Relaxed structures: NaLiBe2P2

In NaLiBe2P2, one Be atom in 8 was replaced by Al, Ga or Au. All runs used one cell of 24 atoms, in which the atoms and the lattice relaxed.

NaLiBe2P2 (P-3m1), relaxed in r2SCAN:
{"group": "P-3m1", "cell": {"a": 3.65, "c": 8.066}, "sites": [["Be", "2d", "1/3", "2/3", 0.2782], ["Li", "1b", 0, 0, 0.5], ["Na", "1a", 0, 0, 0], ["P", "2d", "1/3", "2/3", 0.7283]]}

NaLiBe2P2 (P-3m1), relaxed in r2SCAN+rVV10:
{"group": "P-3m1", "cell": {"a": 3.647, "c": 7.996}, "sites": [["Be", "2d", "1/3", "2/3", 0.2787], ["Li", "1b", 0, 0, 0.5], ["Na", "1a", 0, 0, 0], ["P", "2d", "1/3", "2/3", 0.7282]]}

NaLiBe2P2 (P-3m1), relaxed in HSE12:
{"group": "P-3m1", "cell": {"a": 3.64, "c": 8.049}, "sites": [["Be", "2d", "1/3", "2/3", 0.2814], ["Li", "1b", 0, 0, 0.5], ["Na", "1a", 0, 0, 0], ["P", "2d", "1/3", "2/3", 0.7262]]}

Al substituting for Be in NaLiBe2P2 (P-3m1), 1 in 8, spin-polarized, relaxed in r2SCAN:
{"group": "P3m1", "cell": {"a": 7.367, "c": 8.109}, "sites": [["Al", "1a", 0, 0, 0.3451], ["Be", "1c", "2/3", "1/3", 0.7406], ["Be", "3d", 0.1682, 0.3364, 0.7101], ["Be", "3d", 0.5002, 0.0003, 0.2752], ["Li", "1b", "1/3", "2/3", 0.4848], ["Li", "3d", 0.3888, 0.1944, 0.5181], ["Na", "1b", "1/3", "2/3", 0.9907], ["Na", "3d", 0.3333, 0.1666, 0.0011], ["P", "1a", 0, 0, 0.6667], ["P", "1c", "2/3", "1/3", 0.2791], ["P", "3d", 0.1731, 0.3462, 0.2611], ["P", "3d", 0.5002, 0.0004, 0.7321]]}

Al substituting for Be in NaLiBe2P2 (P-3m1), 1 in 8, spin-polarized, relaxed in PBEsol:
{"group": "P3m1", "cell": {"a": 7.355, "c": 7.937}, "sites": [["Al", "1a", 0, 0, 0.3527], ["Be", "1c", "2/3", "1/3", 0.7372], ["Be", "3d", 0.1681, 0.3363, 0.7055], ["Be", "3d", 0.5007, 0.0013, 0.2798], ["Li", "1b", "1/3", "2/3", 0.4881], ["Li", "3d", 0.3879, 0.1939, 0.5134], ["Na", "1b", "1/3", "2/3", 0.9908], ["Na", "3d", 0.3305, 0.1652, 0.0001], ["P", "1a", 0, 0, 0.6794], ["P", "1c", "2/3", "1/3", 0.2742], ["P", "3d", 0.1733, 0.3466, 0.2668], ["P", "3d", 0.5001, 0.0003, 0.7269]]}

Al substituting for Be in NaLiBe2P2 (P-3m1), 1 in 8, spin-polarized, relaxed in r2SCAN+rVV10:
{"group": "P3m1", "cell": {"a": 7.361, "c": 8.036}, "sites": [["Al", "1a", 0, 0, 0.3455], ["Be", "1c", "2/3", "1/3", 0.7411], ["Be", "3d", 0.1683, 0.3365, 0.7106], ["Be", "3d", 0.5002, 0.0004, 0.275], ["Li", "1b", "1/3", "2/3", 0.4859], ["Li", "3d", 0.3885, 0.1943, 0.5173], ["Na", "1b", "1/3", "2/3", 0.9909], ["Na", "3d", 0.3321, 0.166, 0.0005], ["P", "1a", 0, 0, 0.6693], ["P", "1c", "2/3", "1/3", 0.2778], ["P", "3d", 0.1731, 0.3461, 0.2609], ["P", "3d", 0.5002, 0.0004, 0.7322]]}

Ga substituting for Be in NaLiBe2P2 (P-3m1), 1 in 8, relaxed in r2SCAN:
{"group": "P3m1", "cell": {"a": 7.362, "c": 8.129}, "sites": [["Be", "1c", "2/3", "1/3", 0.7351], ["Be", "3d", 0.1674, 0.3347, 0.7156], ["Be", "3d", 0.5005, 0.001, 0.2747], ["Ga", "1a", 0, 0, 0.3329], ["Li", "1b", "1/3", "2/3", 0.49], ["Li", "3d", 0.373, 0.1865, 0.515], ["Na", "1b", "1/3", "2/3", 0.9882], ["Na", "3d", 0.3309, 0.1654, 0.999], ["P", "1a", 0, 0, 0.6894], ["P", "1c", "2/3", "1/3", 0.2792], ["P", "3d", 0.1748, 0.3495, 0.2602], ["P", "3d", 0.5003, 0.0005, 0.7305]]}

Ga substituting for Be in NaLiBe2P2 (P-3m1), 1 in 8, relaxed in PBEsol:
{"group": "P3m1", "cell": {"a": 7.343, "c": 7.993}, "sites": [["Be", "1c", "2/3", "1/3", 0.7333], ["Be", "3d", 0.1676, 0.3353, 0.7098], ["Be", "3d", 0.5006, 0.0012, 0.2802], ["Ga", "1a", 0, 0, 0.3429], ["Li", "1b", "1/3", "2/3", 0.4913], ["Li", "3d", 0.3768, 0.1884, 0.5134], ["Na", "1b", "1/3", "2/3", 0.9885], ["Na", "3d", 0.331, 0.1655, 0.9995], ["P", "1a", 0, 0, 0.6806], ["P", "1c", "2/3", "1/3", 0.28], ["P", "3d", 0.1747, 0.3493, 0.2638], ["P", "3d", 0.5002, 0.0004, 0.7277]]}

Ga substituting for Be in NaLiBe2P2 (P-3m1), 1 in 8, relaxed in r2SCAN+rVV10:
{"group": "P3m1", "cell": {"a": 7.355, "c": 8.056}, "sites": [["Be", "1c", "2/3", "1/3", 0.7358], ["Be", "3d", 0.1675, 0.3349, 0.7152], ["Be", "3d", 0.5005, 0.001, 0.2749], ["Ga", "1a", 0, 0, 0.3354], ["Li", "1b", "1/3", "2/3", 0.4903], ["Li", "3d", 0.3741, 0.187, 0.5144], ["Na", "1b", "1/3", "2/3", 0.9885], ["Na", "3d", 0.3303, 0.1652, 0.9991], ["P", "1a", 0, 0, 0.688], ["P", "1c", "2/3", "1/3", 0.2782], ["P", "3d", 0.1746, 0.3491, 0.2602], ["P", "3d", 0.5003, 0.0006, 0.7307]]}

Au substituting for Be in NaLiBe2P2 (P-3m1), 1 in 8, relaxed in r2SCAN:
{"group": "P3m1", "cell": {"a": 7.405, "c": 8.164}, "sites": [["Au", "1a", 0, 0, 0.2797], ["Be", "1c", "2/3", "1/3", 0.7254], ["Be", "3d", 0.1667, 0.3333, 0.7232], ["Be", "3d", 0.5017, 0.0033, 0.2763], ["Li", "1b", "1/3", "2/3", 0.4998], ["Li", "3d", 0.3362, 0.1681, 0.5047], ["Na", "1b", "1/3", "2/3", 0.9909], ["Na", "3d", 0.3311, 0.1656, 0.0001], ["P", "1a", 0, 0, 0.73], ["P", "1c", "2/3", "1/3", 0.2717], ["P", "3d", 0.1821, 0.3643, 0.2675], ["P", "3d", 0.5002, 0.0005, 0.729]]}

Au substituting for Be in NaLiBe2P2 (P-3m1), 1 in 8, relaxed in PBEsol:
{"group": "P3m1", "cell": {"a": 7.383, "c": 8.031}, "sites": [["Au", "1a", 0, 0, 0.2823], ["Be", "1c", "2/3", "1/3", 0.7191], ["Be", "3d", 0.1666, 0.3332, 0.7178], ["Be", "3d", 0.5018, 0.0036, 0.2835], ["Li", "1b", "1/3", "2/3", 0.5021], ["Li", "3d", 0.3359, 0.1679, 0.5041], ["Na", "1b", "1/3", "2/3", 0.9906], ["Na", "3d", 0.3325, 0.1663, 0.9996], ["P", "1a", 0, 0, 0.7266], ["P", "1c", "2/3", "1/3", 0.2764], ["P", "3d", 0.1823, 0.3645, 0.2708], ["P", "3d", 0.5002, 0.0005, 0.7252]]}

Au substituting for Be in NaLiBe2P2 (P-3m1), 1 in 8, relaxed in r2SCAN+rVV10:
{"group": "P3m1", "cell": {"a": 7.398, "c": 8.087}, "sites": [["Au", "1a", 0, 0, 0.2801], ["Be", "1c", "2/3", "1/3", 0.725], ["Be", "3d", 0.1667, 0.3333, 0.7228], ["Be", "3d", 0.5017, 0.0033, 0.2768], ["Li", "1b", "1/3", "2/3", 0.5004], ["Li", "3d", 0.3364, 0.1682, 0.5046], ["Na", "1b", "1/3", "2/3", 0.9906], ["Na", "3d", 0.331, 0.1655, 0.0003], ["P", "1a", 0, 0, 0.7299], ["P", "1c", "2/3", "1/3", 0.2717], ["P", "3d", 0.1821, 0.3642, 0.2673], ["P", "3d", 0.5003, 0.0005, 0.729]]}
